Relaxed structures: SnSiGe2O8

Biaxial strain was applied to SnSiGe2O8 in the (001) plane. Positive strain is tensile. Indices refer to the conventional cell of the ordered crystal (P-1). The atoms and the rest of the lattice relaxed, so that the only stress is the imposed one.

SnSiGe2O8 (P-1), relaxed in BLYP (VASP):
{"group": "P-1", "cell": {"a": 4.574, "b": 5.418, "c": 5.422, "alpha": 66.67, "beta": 89.17, "gamma": 89.12}, "sites": [["Ge", "1b", 0, 0, 0.5], ["Ge", "1h", 0.5, 0.5, 0.5], ["O", "2i", 0.1633, 0.8295, 0.8588], ["O", "2i", 0.1973, 0.3542, 0.3279], ["O", "2i", 0.2867, 0.3671, 0.8362], ["O", "2i", 0.3094, 0.839, 0.3711], ["Si", "1c", 0, 0.5, 0], ["Sn", "1d", 0.5, 0, 0]]}

SnSiGe2O8 (P-1), relaxed in MS2 (GPAW):
{"group": "P-1", "cell": {"a": 4.477, "b": 5.304, "c": 5.305, "alpha": 66.92, "beta": 89.29, "gamma": 89.25}, "sites": [["Ge", "1b", 0, 0, 0.5], ["Ge", "1h", 0.5, 0.5, 0.5], ["O", "2i", 0.1637, 0.8329, 0.8582], ["O", "2i", 0.199, 0.3533, 0.3308], ["O", "2i", 0.2877, 0.3675, 0.8364], ["O", "2i", 0.3087, 0.8395, 0.371], ["Si", "1c", 0, 0.5, 0], ["Sn", "1d", 0.5, 0, 0]]}

SnSiGe2O8 (P-1), relaxed in PBEsol (CP2K):
{"group": "P-1", "cell": {"a": 4.514, "b": 5.347, "c": 5.349, "alpha": 67.44, "beta": 89.14, "gamma": 89.06}, "sites": [["Ge", "1b", 0, 0, 0.5], ["Ge", "1h", 0.5, 0.5, 0.5], ["O", "2i", 0.1602, 0.831, 0.8601], ["O", "2i", 0.1982, 0.3552, 0.3273], ["O", "2i", 0.2853, 0.3685, 0.8353], ["O", "2i", 0.3123, 0.8402, 0.3735], ["Si", "1c", 0, 0.5, 0], ["Sn", "1d", 0.5, 0, 0]]}

SnSiGe2O8 (P-1), -0.5% biaxial strain in the (001) plane, relaxed in r2SCAN (VASP):
{"group": "P-1", "cell": {"a": 4.439, "b": 5.267, "c": 5.305, "alpha": 67.22, "beta": 89.14, "gamma": 89.14}, "sites": [["Ge", "1b", 0, 0, 0.5], ["Ge", "1h", 0.5, 0.5, 0.5], ["O", "2i", 0.1635, 0.8327, 0.8575], ["O", "2i", 0.2012, 0.3537, 0.3304], ["O", "2i", 0.2855, 0.369, 0.8358], ["O", "2i", 0.3069, 0.8387, 0.3717], ["Si", "1c", 0, 0.5, 0], ["Sn", "1d", 0.5, 0, 0]]}

SnSiGe2O8 (P-1), -0.5% biaxial strain in the (001) plane, relaxed in PBE (GPAW):
{"group": "P-1", "cell": {"a": 4.505, "b": 5.336, "c": 5.375, "alpha": 66.95, "beta": 89.19, "gamma": 89.21}, "sites": [["Ge", "1b", 0, 0, 0.5], ["Ge", "1h", 0.5, 0.5, 0.5], ["O", "2i", 0.1643, 0.8324, 0.8577], ["O", "2i", 0.1993, 0.3534, 0.3298], ["O", "2i", 0.2868, 0.3671, 0.8361], ["O", "2i", 0.3088, 0.8398, 0.37], ["Si", "1c", 0, 0.5, 0], ["Sn", "1d", 0.5, 0, 0]]}

SnSiGe2O8 (P-1), -0.5% biaxial strain in the (001) plane, relaxed in BLYP (VASP):
{"group": "P-1", "cell": {"a": 4.552, "b": 5.391, "c": 5.43, "alpha": 66.89, "beta": 89.11, "gamma": 89.12}, "sites": [["Ge", "1b", 0, 0, 0.5], ["Ge", "1h", 0.5, 0.5, 0.5], ["O", "2i", 0.1636, 0.8299, 0.8584], ["O", "2i", 0.1985, 0.3541, 0.3282], ["O", "2i", 0.2857, 0.3673, 0.8362], ["O", "2i", 0.3091, 0.8392, 0.3707], ["Si", "1c", 0, 0.5, 0], ["Sn", "1d", 0.5, 0, 0]]}

SnSiGe2O8 (P-1), -0.5% biaxial strain in the (001) plane, relaxed in MS2 (GPAW):
{"group": "P-1", "cell": {"a": 4.454, "b": 5.278, "c": 5.316, "alpha": 67.14, "beta": 89.22, "gamma": 89.25}, "sites": [["Ge", "1b", 0, 0, 0.5], ["Ge", "1h", 0.5, 0.5, 0.5], ["O", "2i", 0.1639, 0.8333, 0.8577], ["O", "2i", 0.2, 0.3534, 0.3306], ["O", "2i", 0.2868, 0.3677, 0.8361], ["O", "2i", 0.3085, 0.8398, 0.3705], ["Si", "1c", 0, 0.5, 0], ["Sn", "1d", 0.5, 0, 0]]}

SnSiGe2O8 (P-1), -0.5% biaxial strain in the (001) plane, relaxed in PBEsol (CP2K):
{"group": "P-1", "cell": {"a": 4.492, "b": 5.319, "c": 5.357, "alpha": 67.68, "beta": 89.08, "gamma": 89.06}, "sites": [["Ge", "1b", 0, 0, 0.5], ["Ge", "1h", 0.5, 0.5, 0.5], ["O", "2i", 0.1596, 0.832, 0.86], ["O", "2i", 0.1985, 0.3555, 0.3277], ["O", "2i", 0.2853, 0.3691, 0.8355], ["O", "2i", 0.313, 0.8409, 0.3734], ["Si", "1c", 0, 0.5, 0], ["Sn", "1d", 0.5, 0, 0]]}

SnSiGe2O8 (P-1), +0.5% biaxial strain in the (001) plane, relaxed in r2SCAN (VASP):
{"group": "P-1", "cell": {"a": 4.483, "b": 5.285, "c": 5.32, "alpha": 66.79, "beta": 89.14, "gamma": 89.27}, "sites": [["Ge", "1c", 0, 0.5, 0], ["Ge", "1h", 0.5, 0.5, 0.5], ["O", "2i", 0.1632, 0.8584, 0.8318], ["O", "2i", 0.1991, 0.3305, 0.3537], ["O", "2i", 0.2873, 0.8363, 0.3686], ["O", "2i", 0.3072, 0.3725, 0.8381], ["Si", "1b", 0, 0, 0.5], ["Sn", "1d", 0.5, 0, 0]]}

SnSiGe2O8 (P-1), +0.5% biaxial strain in the (001) plane, relaxed in PBE (GPAW):
{"group": "P-1", "cell": {"a": 4.55, "b": 5.357, "c": 5.39, "alpha": 66.49, "beta": 89.21, "gamma": 89.31}, "sites": [["Ge", "1c", 0, 0.5, 0], ["Ge", "1h", 0.5, 0.5, 0.5], ["O", "2i", 0.164, 0.8586, 0.8315], ["O", "2i", 0.1971, 0.3298, 0.3533], ["O", "2i", 0.2886, 0.8365, 0.3666], ["O", "2i", 0.3091, 0.3708, 0.8392], ["Si", "1b", 0, 0, 0.5], ["Sn", "1d", 0.5, 0, 0]]}

SnSiGe2O8 (P-1), +0.5% biaxial strain in the (001) plane, relaxed in BLYP (VASP):
{"group": "P-1", "cell": {"a": 4.597, "b": 5.415, "c": 5.445, "alpha": 66.41, "beta": 89.12, "gamma": 89.23}, "sites": [["Ge", "1c", 0, 0.5, 0], ["Ge", "1h", 0.5, 0.5, 0.5], ["O", "2i", 0.1633, 0.8591, 0.8291], ["O", "2i", 0.1962, 0.3275, 0.3542], ["O", "2i", 0.2876, 0.836, 0.3667], ["O", "2i", 0.3095, 0.3714, 0.8387], ["Si", "1b", 0, 0, 0.5], ["Sn", "1d", 0.5, 0, 0]]}

SnSiGe2O8 (P-1), +0.5% biaxial strain in the (001) plane, relaxed in MS2 (GPAW):
{"group": "P-1", "cell": {"a": 4.499, "b": 5.296, "c": 5.331, "alpha": 66.69, "beta": 89.25, "gamma": 89.35}, "sites": [["Ge", "1c", 0, 0.5, 0], ["Ge", "1h", 0.5, 0.5, 0.5], ["O", "2i", 0.1636, 0.8587, 0.8324], ["O", "2i", 0.198, 0.3309, 0.3533], ["O", "2i", 0.2886, 0.8367, 0.3672], ["O", "2i", 0.3088, 0.3715, 0.8391], ["Si", "1b", 0, 0, 0.5], ["Sn", "1d", 0.5, 0, 0]]}

SnSiGe2O8 (P-1), +0.5% biaxial strain in the (001) plane, relaxed in PBEsol (CP2K):
{"group": "P-1", "cell": {"a": 4.537, "b": 5.34, "c": 5.372, "alpha": 67.22, "beta": 89.06, "gamma": 89.19}, "sites": [["Ge", "1c", 0, 0.5, 0], ["Ge", "1h", 0.5, 0.5, 0.5], ["O", "2i", 0.1603, 0.8604, 0.8305], ["O", "2i", 0.1975, 0.3272, 0.355], ["O", "2i", 0.2858, 0.8354, 0.3682], ["O", "2i", 0.312, 0.3738, 0.8397], ["Si", "1b", 0, 0, 0.5], ["Sn", "1d", 0.5, 0, 0]]}

SnSiGe2O8 (P-1), +1% biaxial strain in the (001) plane, relaxed in r2SCAN (VASP):
{"group": "P-1", "cell": {"a": 4.506, "b": 5.276, "c": 5.346, "alpha": 66.58, "beta": 89.14, "gamma": 89.34}, "sites": [["Ge", "1c", 0, 0.5, 0], ["Ge", "1h", 0.5, 0.5, 0.5], ["O", "2i", 0.163, 0.8589, 0.8314], ["O", "2i", 0.198, 0.3306, 0.3537], ["O", "2i", 0.2882, 0.8365, 0.3684], ["O", "2i", 0.3074, 0.3729, 0.8378], ["Si", "1b", 0, 0, 0.5], ["Sn", "1d", 0.5, 0, 0]]}

SnSiGe2O8 (P-1), +1% biaxial strain in the (001) plane, relaxed in PBE (GPAW):
{"group": "P-1", "cell": {"a": 4.573, "b": 5.35, "c": 5.417, "alpha": 66.25, "beta": 89.21, "gamma": 89.36}, "sites": [["Ge", "1c", 0, 0.5, 0], ["Ge", "1h", 0.5, 0.5, 0.5], ["O", "2i", 0.1638, 0.859, 0.831], ["O", "2i", 0.196, 0.3298, 0.3532], ["O", "2i", 0.2896, 0.8366, 0.3663], ["O", "2i", 0.3093, 0.3712, 0.8388], ["Si", "1b", 0, 0, 0.5], ["Sn", "1d", 0.5, 0, 0]]}

SnSiGe2O8 (P-1), +1% biaxial strain in the (001) plane, relaxed in BLYP (VASP):
{"group": "P-1", "cell": {"a": 4.62, "b": 5.409, "c": 5.473, "alpha": 66.16, "beta": 89.12, "gamma": 89.29}, "sites": [["Ge", "1c", 0, 0.5, 0], ["Ge", "1h", 0.5, 0.5, 0.5], ["O", "2i", 0.1631, 0.8594, 0.8287], ["O", "2i", 0.195, 0.3271, 0.3542], ["O", "2i", 0.2885, 0.8359, 0.3664], ["O", "2i", 0.3097, 0.3718, 0.8384], ["Si", "1b", 0, 0, 0.5], ["Sn", "1d", 0.5, 0, 0]]}

SnSiGe2O8 (P-1), +1% biaxial strain in the (001) plane, relaxed in MS2 (GPAW):
{"group": "P-1", "cell": {"a": 4.521, "b": 5.288, "c": 5.358, "alpha": 66.46, "beta": 89.25, "gamma": 89.41}, "sites": [["Ge", "1c", 0, 0.5, 0], ["Ge", "1h", 0.5, 0.5, 0.5], ["O", "2i", 0.1634, 0.8592, 0.8319], ["O", "2i", 0.1969, 0.331, 0.3532], ["O", "2i", 0.2895, 0.837, 0.367], ["O", "2i", 0.309, 0.3719, 0.8388], ["Si", "1b", 0, 0, 0.5], ["Sn", "1d", 0.5, 0, 0]]}

SnSiGe2O8 (P-1), +1% biaxial strain in the (001) plane, relaxed in PBEsol (CP2K):
{"group": "P-1", "cell": {"a": 4.559, "b": 5.329, "c": 5.399, "alpha": 67.02, "beta": 89.06, "gamma": 89.25}, "sites": [["Ge", "1c", 0, 0.5, 0], ["Ge", "1h", 0.5, 0.5, 0.5], ["O", "2i", 0.1583, 0.8616, 0.8308], ["O", "2i", 0.1951, 0.3281, 0.3557], ["O", "2i", 0.2886, 0.8366, 0.3689], ["O", "2i", 0.3139, 0.375, 0.8401], ["Si", "1b", 0, 0, 0.5], ["Sn", "1d", 0.5, 0, 0]]}

SnSiGe2O8 (P-1), +1% biaxial strain in the (001) plane, other dimensions held, relaxed in r2SCAN (VASP):
{"group": "P-1", "cell": {"a": 4.506, "b": 5.303, "c": 5.346, "alpha": 66.8, "beta": 89.14, "gamma": 89.2}, "sites": [["Ge", "1c", 0, 0.5, 0], ["Ge", "1h", 0.5, 0.5, 0.5], ["O", "2i", 0.1633, 0.8582, 0.8315], ["O", "2i", 0.1985, 0.3303, 0.3535], ["O", "2i", 0.2878, 0.8362, 0.3681], ["O", "2i", 0.3073, 0.3722, 0.8378], ["Si", "1b", 0, 0, 0.5], ["Sn", "1d", 0.5, 0, 0]]}

SnSiGe2O8 (P-1), +1% biaxial strain in the (001) plane, other dimensions held, relaxed in PBE (GPAW):
{"group": "P-1", "cell": {"a": 4.573, "b": 5.374, "c": 5.417, "alpha": 66.51, "beta": 89.21, "gamma": 89.24}, "sites": [["Ge", "1c", 0, 0.5, 0], ["Ge", "1h", 0.5, 0.5, 0.5], ["O", "2i", 0.1639, 0.8584, 0.8311], ["O", "2i", 0.1965, 0.3295, 0.3531], ["O", "2i", 0.2892, 0.8363, 0.3661], ["O", "2i", 0.3093, 0.3706, 0.8388], ["Si", "1b", 0, 0, 0.5], ["Sn", "1d", 0.5, 0, 0]]}

SnSiGe2O8 (P-1), +1% biaxial strain in the (001) plane, other dimensions held, relaxed in BLYP (VASP):
{"group": "P-1", "cell": {"a": 4.62, "b": 5.431, "c": 5.473, "alpha": 66.44, "beta": 89.12, "gamma": 89.16}, "sites": [["Ge", "1c", 0, 0.5, 0], ["Ge", "1h", 0.5, 0.5, 0.5], ["O", "2i", 0.1633, 0.859, 0.8286], ["O", "2i", 0.1955, 0.3271, 0.3541], ["O", "2i", 0.2882, 0.8358, 0.3662], ["O", "2i", 0.3097, 0.3712, 0.8384], ["Si", "1b", 0, 0, 0.5], ["Sn", "1d", 0.5, 0, 0]]}

SnSiGe2O8 (P-1), +1% biaxial strain in the (001) plane, other dimensions held, relaxed in MS2 (GPAW):
{"group": "P-1", "cell": {"a": 4.521, "b": 5.314, "c": 5.358, "alpha": 66.71, "beta": 89.25, "gamma": 89.28}, "sites": [["Ge", "1c", 0, 0.5, 0], ["Ge", "1h", 0.5, 0.5, 0.5], ["O", "2i", 0.1637, 0.8584, 0.8319], ["O", "2i", 0.1974, 0.3306, 0.353], ["O", "2i", 0.2891, 0.8366, 0.3667], ["O", "2i", 0.3088, 0.3712, 0.8388], ["Si", "1b", 0, 0, 0.5], ["Sn", "1d", 0.5, 0, 0]]}

SnSiGe2O8 (P-1), +1% biaxial strain in the (001) plane, other dimensions held, relaxed in PBEsol (CP2K):
{"group": "P-1", "cell": {"a": 4.559, "b": 5.356, "c": 5.399, "alpha": 67.25, "beta": 89.06, "gamma": 89.13}, "sites": [["Ge", "1c", 0, 0.5, 0], ["Ge", "1h", 0.5, 0.5, 0.5], ["O", "2i", 0.1587, 0.8609, 0.8307], ["O", "2i", 0.196, 0.3276, 0.3554], ["O", "2i", 0.2879, 0.8361, 0.3686], ["O", "2i", 0.3134, 0.3742, 0.8399], ["Si", "1b", 0, 0, 0.5], ["Sn", "1d", 0.5, 0, 0]]}
